Relaxed structures: Mg4La2PtPd

Films of Mg4La2PtPd with (010) faces were cut to different thicknesses. Each has the bulk's composition, and bare surfaces. Indices refer to the conventional cell of the ordered crystal (Amm2). The in-plane lattice was held at the bulk's, and all atoms relaxed.

The (010) surface of Mg4La2PtPd (Amm2), 4.3 Å film, relaxed in r2SCAN:
16
Lattice="8.3315 0 0 0 10.4707 0 0 0 15.1335" pbc="T T F"
Mg 2.088 1.109 6.233
Mg 6.243 1.109 6.233
Mg 2.088 8.107 6.232
Mg 6.243 8.107 6.232
La 4.166 4.608 6.732
La 0 4.607 6.757
Pd 0 1.99 7.568
Pt 4.166 1.99 7.567
Pd 0 7.225 7.566
Pt 4.166 7.225 7.566
La 0 9.843 8.377
La 4.166 9.843 8.401
Mg 2.088 2.872 8.901
Mg 6.243 2.872 8.901
Mg 2.088 6.344 8.9
Mg 6.243 6.344 8.9

The (010) surface of Mg4La2PtPd (Amm2), 4.3 Å film, relaxed in PBEsol:
16
Lattice="8.2791 0 0 0 10.346 0 0 0 15.1335" pbc="T T F"
Mg 2.072 1.064 6.233
Mg 6.207 1.064 6.233
Mg 2.07 8.041 6.236
Mg 6.209 8.041 6.236
La 0 4.554 6.734
La 4.14 4.553 6.712
Pd 0 1.967 7.563
Pt 4.14 1.967 7.566
Pd 0 7.14 7.57
Pt 4.14 7.14 7.568
La 0 9.727 8.4
La 4.14 9.726 8.422
Mg 2.07 2.868 8.897
Mg 6.209 2.868 8.897
Mg 2.072 6.237 8.9
Mg 6.207 6.237 8.9

The (010) surface of Mg4La2PtPd (Amm2), 6.4 Å film, relaxed in r2SCAN:
24
Lattice="8.3315 0 0 0 10.4707 0 0 0 17.2671" pbc="T T F"
La 4.166 4.118 6.499
La 0 5.097 6.497
Mg 1.731 8.216 6.488
Mg 6.6 8.216 6.488
Mg 2.484 0.999 6.56
Mg 5.848 0.999 6.56
Pd 0 2.306 6.67
Pt 4.166 6.898 6.737
Pt 4.166 1.953 8.634
Mg 1.666 3.046 8.634
Mg 6.665 3.046 8.634
Mg 2.449 6.18 8.634
Mg 5.883 6.18 8.634
Pd 0 7.351 8.634
La 4.166 9.159 8.634
La 0 10.442 8.634
Pt 4.166 6.898 10.53
Pd 0 2.306 10.598
Mg 2.484 0.999 10.707
Mg 5.848 0.999 10.707
La 4.166 4.118 10.768
La 0 5.097 10.77
Mg 1.731 8.216 10.779
Mg 6.6 8.216 10.779

The (010) surface of Mg4La2PtPd (Amm2), 6.4 Å film, relaxed in PBEsol:
24
Lattice="8.2791 0 0 0 10.346 0 0 0 17.2671" pbc="T T F"
La 4.14 4.067 6.533
La 0 5.038 6.531
Mg 1.709 8.13 6.503
Mg 6.57 8.13 6.503
Mg 2.468 0.976 6.556
Mg 5.811 0.976 6.556
Pd 0 2.266 6.685
Pt 4.14 6.833 6.747
Pt 4.14 1.925 8.634
Mg 1.659 3.015 8.634
Mg 6.62 3.015 8.634
Mg 2.433 6.093 8.634
Mg 5.846 6.093 8.634
Pd 0 7.259 8.634
La 4.14 9.055 8.634
La 0 10.329 8.634
Pt 4.14 6.833 10.52
Pd 0 2.266 10.582
Mg 2.468 0.976 10.711
Mg 5.811 0.976 10.711
La 4.14 4.067 10.734
La 0 5.038 10.736
Mg 1.709 8.13 10.764
Mg 6.57 8.13 10.764

The (010) surface of Mg4La2PtPd (Amm2), 8.5 Å film, relaxed in r2SCAN:
32
Lattice="8.3315 0 0 0 10.4707 0 0 0 19.4006" pbc="T T F"
Mg 1.762 8.179 6.417
Mg 6.569 8.179 6.417
Mg 2.464 1.027 6.461
Mg 5.868 1.027 6.461
La 4.166 4.115 6.573
La 0 5.121 6.607
Pd 0 2.317 6.653
Pt 4.166 6.898 6.753
Pt 4.166 1.826 8.478
Pd 0 7.434 8.481
La 4.166 9.185 8.51
La 0 10.446 8.469
Mg 1.632 3.018 8.687
Mg 6.699 3.018 8.687
Mg 2.523 6.202 8.739
Mg 5.809 6.202 8.739
Mg 2.523 0.967 10.662
Mg 5.809 0.967 10.662
Mg 1.632 8.254 10.714
Mg 6.699 8.254 10.714
Pd 0 2.199 10.919
La 4.166 3.95 10.891
La 0 5.211 10.931
Pt 4.166 7.062 10.923
Pt 4.166 1.663 12.648
Pd 0 7.552 12.748
La 4.166 9.35 12.828
La 0 10.356 12.794
Mg 2.464 6.262 12.94
Mg 5.868 6.262 12.94
Mg 1.762 2.943 12.983
Mg 6.569 2.943 12.983

The (010) surface of Mg4La2PtPd (Amm2), 8.5 Å film, relaxed in PBEsol:
32
Lattice="8.2791 0 0 0 10.346 0 0 0 19.4006" pbc="T T F"
Mg 1.739 8.098 6.443
Mg 6.54 8.098 6.443
Mg 2.44 1 6.475
Mg 5.839 1 6.475
La 4.14 4.057 6.608
La 0 5.065 6.637
Pd 0 2.289 6.685
Pt 4.14 6.822 6.767
Pt 4.14 1.804 8.494
Pd 0 7.338 8.5
La 4.14 9.074 8.525
La 0 10.334 8.497
Mg 1.625 2.997 8.706
Mg 6.654 2.997 8.706
Mg 2.504 6.11 8.748
Mg 5.775 6.11 8.748
Mg 2.504 0.937 10.653
Mg 5.775 0.937 10.653
Mg 1.625 8.17 10.694
Mg 6.654 8.17 10.694
Pd 0 2.165 10.901
La 4.14 3.901 10.876
La 0 5.161 10.903
Pt 4.14 6.977 10.907
Pt 4.14 1.649 12.634
Pd 0 7.462 12.716
La 4.14 9.23 12.793
La 0 10.238 12.763
Mg 2.44 6.173 12.926
Mg 5.839 6.173 12.926
Mg 1.739 2.925 12.957
Mg 6.54 2.925 12.957

The (010) surface of Mg4La2PtPd (Amm2), 10.7 Å film, relaxed in r2SCAN:
40
Lattice="8.3315 0 0 0 10.4707 0 0 0 21.5342" pbc="T T F"
Mg 1.759 8.183 6.404
Mg 6.572 8.183 6.404
Mg 2.458 1.023 6.454
Mg 5.873 1.023 6.454
La 4.166 4.145 6.552
La 0 5.08 6.571
Pd 0 2.293 6.661
Pt 4.166 6.925 6.744
Pt 4.166 1.81 8.478
Pd 0 7.453 8.453
La 0 10.436 8.531
La 4.166 9.216 8.552
Mg 1.664 2.976 8.66
Mg 6.668 2.976 8.66
Mg 2.496 6.24 8.691
Mg 5.836 6.24 8.691
Mg 2.569 0.962 10.767
Mg 5.763 0.962 10.767
Pd 0 2.215 10.767
La 4.166 3.945 10.767
La 0 5.214 10.767
Pt 4.166 7.019 10.767
Mg 1.597 8.266 10.767
Mg 6.734 8.266 10.767
Mg 2.496 6.24 12.843
Mg 5.836 6.24 12.843
Mg 1.664 2.976 12.874
Mg 6.668 2.976 12.874
La 4.166 9.216 12.982
La 0 10.436 13.003
Pt 4.166 1.81 13.056
Pd 0 7.453 13.081
Pt 4.166 6.925 14.79
Pd 0 2.293 14.874
La 4.166 4.145 14.982
La 0 5.08 14.963
Mg 2.458 1.023 15.08
Mg 5.873 1.023 15.08
Mg 1.759 8.183 15.131
Mg 6.572 8.183 15.131

The (010) surface of Mg4La2PtPd (Amm2), 10.7 Å film, relaxed in PBEsol:
40
Lattice="8.2791 0 0 0 10.346 0 0 0 21.5342" pbc="T T F"
Mg 1.736 8.103 6.447
Mg 6.543 8.103 6.447
Mg 2.438 0.995 6.487
Mg 5.841 0.995 6.487
La 4.14 4.082 6.61
La 0 5.033 6.623
Pd 0 2.268 6.703
Pt 4.14 6.845 6.773
Pt 4.14 1.784 8.512
Pd 0 7.36 8.494
La 4.14 9.097 8.579
La 0 10.326 8.564
Mg 1.654 2.961 8.693
Mg 6.625 2.961 8.693
Mg 2.475 6.143 8.717
Mg 5.804 6.143 8.717
Mg 2.551 0.931 10.767
Mg 5.728 0.931 10.767
Pd 0 2.169 10.767
La 4.14 3.901 10.767
La 0 5.16 10.767
Pt 4.14 6.949 10.767
Mg 1.587 8.185 10.767
Mg 6.693 8.185 10.767
Mg 1.654 2.961 12.841
Mg 6.625 2.961 12.841
Mg 2.475 6.143 12.817
Mg 5.804 6.143 12.817
Pt 4.14 1.784 13.022
Pd 0 7.36 13.041
La 4.14 9.097 12.955
La 0 10.326 12.971
Pd 0 2.268 14.831
Pt 4.14 6.845 14.762
La 4.14 4.082 14.924
La 0 5.033 14.911
Mg 2.438 0.995 15.047
Mg 5.841 0.995 15.047
Mg 1.736 8.103 15.087
Mg 6.543 8.103 15.087
